Mn3PtP (P-4m2)

Mn3PtP was built from Mn3PtN (Pm-3m) by replacing N by P.

Method
Our DFT code relaxed the cell in PBEsol, with our DFT code's soft PAW datasets, plane waves to 420 eV, Gaussian smearing of 0.1 eV. A copy was also relaxed with the machine-learned potential SevenNet-0.

Computing times, on virtual CPUs of a shared AMD EPYC server
Method | k-points | One run
PBEsol (our DFT code) | 8×8×4 | 89 s on 1 CPU
SevenNet-0 | n/a | under 1 s on 1 CPU
PBEsol+DMFT (w2dynamics) | 12×12×10 | not given
One run is the wall time to compute the 10-atom cell from scratch, at fixed geometry with those k-points, plus any analysis of its bands, orbitals and charges, which differs between methods. DMFT's k-points and times are for primitive cells, which can have fewer atoms, and one run covers its bands and all the iterations of its loop.

The cell's proportions changed by 23% as it relaxed. A machine-learned potential finds that this structure, once disturbed, distorts and gains at least 341 meV per atom. The formation energy's elemental references include antiferromagnetic fcc Mn and orthorhombic P. The density of states is a broadened average over interpolated bands, and can be 20% or more from the value at the Fermi level itself. Bulk Mn3PtP was computed with one antiparallel order, which can lower its symmetry. At its relaxed geometry under PBEsol, the parallel order ends about 95 meV per magnetic atom higher, and no other order was tried.

Properties
Property | PBEsol | SevenNet-0
Formation energy (eV/atom) | 0.148 | 0.162
Volume per atom (Å³) | 15.47 | 15.42
Density of states within 0.4 eV of E_F (states/eV per atom) | 0.80 | n/a

It has no band gap in PBEsol, and the states at the Fermi level are mainly Mn d. r2SCAN in our DFT code has no result, as it relaxes the crystal to another structure. TM in the program VASP has no result, as its relaxation didn't settle in 14 steps. Dynamical mean-field theory (PBEsol+DMFT in w2dynamics; U = 6.8 eV and J = 0.76 eV on Mn d; a static U of 2 eV on P p) describes the paramagnet at 600 K. Such results depend on U and J, and some true Mott insulators stay metals. The paramagnet is a bad metal, in which d electrons of Mn scatter too strongly to form quasiparticles, so it has no mass enhancement. It has unscreened d moments of up to 3.3 μB.

Stability
At 0 K, PBEsol finds it unstable, with imaginary vibration at the zone centre (down to 51i cm⁻¹). In PBEsol it is unstable against its elements.

Structure
The crystal is tetragonal (P-4m2). Its 10-atom cell in POSCAR format:
Mn3PtP
1.0
3.988 0 0
0 3.988 0
0 0 9.7277
P Mn Pt
2 6 2
Direct
0.5 0.5 0.25
0.5 0.5 0.75
0 0.5 0.3401
0.5 0 0.1599
0.5 0.5 0
0 0.5 0.8401
0.5 0 0.6599
0.5 0.5 0.5
0 0 0
0 0 0.5